Relaxed structures: GaAl7N8

In GaAl7N8, every Al atom was replaced by Sc or In. Each began in the structure of GaAl7N8, and the atoms and the lattice relaxed within its symmetry.

GaAl7N8 (Pmm2), relaxed in TPSS (VASP):
{"group": "Pmm2", "cell": {"a": 3.115, "b": 6.231, "c": 8.803}, "sites": [["Al", "1c", 0.5, 0, 0.2499], ["Al", "1d", 0.5, 0.5, 0.2501], ["Al", "1d", 0.5, 0.5, 0.7501], ["Al", "2g", 0, 0.2513, 0.4979], ["Al", "2g", 0, 0.2518, 0.0022], ["Ga", "1c", 0.5, 0, 0.7498], ["N", "1a", 0, 0, 0.3748], ["N", "1a", 0, 0, 0.8828], ["N", "1b", 0, 0.5, 0.3732], ["N", "1b", 0, 0.5, 0.8753], ["N", "2h", 0.5, 0.2507, 0.126], ["N", "2h", 0.5, 0.2565, 0.6209]]}

GaIn7N8 (Pmm2), relaxed in TPSS (VASP):
{"group": "Pmm2", "cell": {"a": 3.515, "b": 7.046, "c": 9.966}, "sites": [["Ga", "1c", 0.5, 0, 0.7484], ["In", "1c", 0.5, 0, 0.2494], ["In", "1d", 0.5, 0.5, 0.2504], ["In", "1d", 0.5, 0.5, 0.7493], ["In", "2g", 0, 0.2443, 0.9925], ["In", "2g", 0, 0.2444, 0.5074], ["N", "1a", 0, 0, 0.3758], ["N", "1a", 0, 0, 0.8541], ["N", "1b", 0, 0.5, 0.3824], ["N", "1b", 0, 0.5, 0.8739], ["N", "2h", 0.5, 0.2325, 0.6366], ["N", "2h", 0.5, 0.2491, 0.1216]]}
